Relaxed structures: CaMn2SnO6

In CaMn2SnO6, one Sn atom in 4 was replaced by Ga or In. All runs used one cell of 40 atoms, in which the atoms and the lattice relaxed.

CaMn2SnO6 (R3), spin-polarized, relaxed in r2SCAN:
{"group": "R3", "cell": {"a": 5.27, "c": 14.323}, "sites": [["Ca", "3a", 0, 0, 0.0015], ["Mn", "3a", 0, 0, 0.2757], ["Mn", "3a", 0, 0, 0.7865], ["O", "9b", 0.0055, 0.5911, 0.0497], ["O", "9b", 0.0112, 0.3069, 0.8719], ["Sn", "3a", 0, 0, 0.4821]]}

CaMn2SnO6 (R3), spin-polarized, relaxed in PBEsol:
{"group": "R3", "cell": {"a": 5.266, "c": 14.067}, "sites": [["Ca", "3a", 0, 0, 0.0037], ["Mn", "3a", 0, 0, 0.2784], ["Mn", "3a", 0, 0, 0.7852], ["O", "9b", 0.0094, 0.5893, 0.0468], ["O", "9b", 0.0185, 0.3731, 0.5393], ["Sn", "3a", 0, 0, 0.4851]]}

CaMn2SnO6 (R3), spin-polarized, relaxed in r2SCAN+rVV10:
{"group": "R3", "cell": {"a": 5.261, "c": 14.218}, "sites": [["Ca", "3a", 0, 0, 0.9975], ["Mn", "3a", 0, 0, 0.2138], ["Mn", "3a", 0, 0, 0.7238], ["O", "9b", 0.0381, 0.3585, 0.7946], ["O", "9b", 0.0825, 0.7429, 0.2844], ["Sn", "3a", 0, 0, 0.5171]]}

Ga substituting for Sn in CaMn2SnO6 (R3), 1 in 4, spin-polarized, relaxed in r2SCAN:
{"group": "R3", "cell": {"a": 10.478, "c": 14.081}, "sites": [["Ca", "3a", 0, 0, 0.9949], ["Ca", "9b", 0.0008, 0.4991, 0.9964], ["Ga", "3a", 0, 0, 0.5177], ["Mn", "3a", 0, 0, 0.2137], ["Mn", "3a", 0, 0, 0.7174], ["Mn", "9b", 0.0067, 0.5027, 0.2147], ["Mn", "9b", 0.1673, 0.8287, 0.0574], ["O", "9b", 0.0029, 0.7077, 0.9516], ["O", "9b", 0.004, 0.2111, 0.9523], ["O", "9b", 0.009, 0.8517, 0.1273], ["O", "9b", 0.0091, 0.3232, 0.4616], ["O", "9b", 0.011, 0.8315, 0.4635], ["O", "9b", 0.0363, 0.1587, 0.6193], ["O", "9b", 0.1709, 0.0443, 0.2847], ["O", "9b", 0.1766, 0.156, 0.7934], ["Sn", "9b", 0.0022, 0.5015, 0.5156]]}

Ga substituting for Sn in CaMn2SnO6 (R3), 1 in 4, spin-polarized, relaxed in PBEsol:
{"group": "R3", "cell": {"a": 10.466, "c": 13.876}, "sites": [["Ca", "3a", 0, 0, 0.9932], ["Ca", "9b", 0.0006, 0.4992, 0.9946], ["Ga", "3a", 0, 0, 0.5157], ["Mn", "3a", 0, 0, 0.2149], ["Mn", "3a", 0, 0, 0.7166], ["Mn", "9b", 0.0066, 0.5028, 0.2156], ["Mn", "9b", 0.1672, 0.829, 0.0556], ["O", "9b", 0.0044, 0.7099, 0.9542], ["O", "9b", 0.005, 0.2126, 0.9541], ["O", "9b", 0.0064, 0.3193, 0.4608], ["O", "9b", 0.0077, 0.8278, 0.4629], ["O", "9b", 0.0134, 0.8529, 0.1268], ["O", "9b", 0.0371, 0.158, 0.6213], ["O", "9b", 0.1724, 0.0462, 0.2869], ["O", "9b", 0.1746, 0.1524, 0.7931], ["Sn", "9b", 0.0021, 0.5015, 0.5131]]}

Ga substituting for Sn in CaMn2SnO6 (R3), 1 in 4, spin-polarized, relaxed in r2SCAN+rVV10:
{"group": "R3", "cell": {"a": 10.461, "c": 13.984}, "sites": [["Ca", "3a", 0, 0, 0.9938], ["Ca", "9b", 0.0009, 0.4991, 0.9954], ["Ga", "3a", 0, 0, 0.5171], ["Mn", "3a", 0, 0, 0.2139], ["Mn", "3a", 0, 0, 0.7173], ["Mn", "9b", 0.0066, 0.5026, 0.2149], ["Mn", "9b", 0.1673, 0.8288, 0.057], ["O", "9b", 0.0033, 0.7083, 0.9524], ["O", "9b", 0.0043, 0.2117, 0.953], ["O", "9b", 0.0086, 0.3225, 0.4615], ["O", "9b", 0.0097, 0.8519, 0.1271], ["O", "9b", 0.0104, 0.831, 0.4634], ["O", "9b", 0.0366, 0.1586, 0.6201], ["O", "9b", 0.1712, 0.0448, 0.2853], ["O", "9b", 0.1762, 0.1552, 0.7935], ["Sn", "9b", 0.0021, 0.5015, 0.5148]]}

In substituting for Sn in CaMn2SnO6 (R3), 1 in 4, spin-polarized, relaxed in r2SCAN:
{"group": "R3", "cell": {"a": 10.558, "c": 14.021}, "sites": [["Ca", "3a", 0, 0, 0.991], ["Ca", "9b", 0.1694, 0.8297, 0.3293], ["In", "3a", 0, 0, 0.5071], ["Mn", "3a", 0, 0, 0.2122], ["Mn", "3a", 0, 0, 0.7188], ["Mn", "9b", 0.0003, 0.4994, 0.7225], ["Mn", "9b", 0.0015, 0.5039, 0.2165], ["O", "9b", 0.0031, 0.8519, 0.1255], ["O", "9b", 0.0055, 0.2128, 0.9547], ["O", "9b", 0.0068, 0.811, 0.4607], ["O", "9b", 0.0099, 0.3199, 0.4622], ["O", "9b", 0.0101, 0.7126, 0.9534], ["O", "9b", 0.0465, 0.1654, 0.623], ["O", "9b", 0.1672, 0.0355, 0.2828], ["O", "9b", 0.1713, 0.1545, 0.7971], ["Sn", "9b", 0.1639, 0.3336, 0.8483]]}

In substituting for Sn in CaMn2SnO6 (R3), 1 in 4, spin-polarized, relaxed in PBEsol:
{"group": "R3", "cell": {"a": 10.542, "c": 13.818}, "sites": [["Ca", "3a", 0, 0, 0.9912], ["Ca", "9b", 0.1687, 0.8312, 0.3271], ["In", "3a", 0, 0, 0.5045], ["Mn", "3a", 0, 0, 0.2156], ["Mn", "3a", 0, 0, 0.7169], ["Mn", "9b", 0.0015, 0.5019, 0.2169], ["Mn", "9b", 0.166, 0.8324, 0.0543], ["O", "9b", 0.0061, 0.3177, 0.4617], ["O", "9b", 0.0067, 0.2128, 0.9555], ["O", "9b", 0.0068, 0.8099, 0.4601], ["O", "9b", 0.0079, 0.7129, 0.9546], ["O", "9b", 0.0108, 0.8535, 0.1266], ["O", "9b", 0.044, 0.1636, 0.6244], ["O", "9b", 0.1701, 0.1503, 0.7951], ["O", "9b", 0.1719, 0.0429, 0.2878], ["Sn", "9b", 0.001, 0.4997, 0.5123]]}

In substituting for Sn in CaMn2SnO6 (R3), 1 in 4, spin-polarized, relaxed in r2SCAN+rVV10:
{"group": "R3", "cell": {"a": 10.54, "c": 13.924}, "sites": [["Ca", "3a", 0, 0, 0.9897], ["Ca", "9b", 0.1694, 0.8296, 0.3283], ["In", "3a", 0, 0, 0.5062], ["Mn", "3a", 0, 0, 0.2124], ["Mn", "3a", 0, 0, 0.7185], ["Mn", "9b", 0.0002, 0.4993, 0.7222], ["Mn", "9b", 0.0015, 0.5039, 0.2167], ["O", "9b", 0.0037, 0.8523, 0.1254], ["O", "9b", 0.0057, 0.2133, 0.9552], ["O", "9b", 0.0064, 0.8104, 0.4608], ["O", "9b", 0.0093, 0.3193, 0.4621], ["O", "9b", 0.0105, 0.7131, 0.954], ["O", "9b", 0.0466, 0.165, 0.6237], ["O", "9b", 0.1674, 0.0358, 0.2835], ["O", "9b", 0.1708, 0.1536, 0.7972], ["Sn", "9b", 0.164, 0.3336, 0.8476]]}
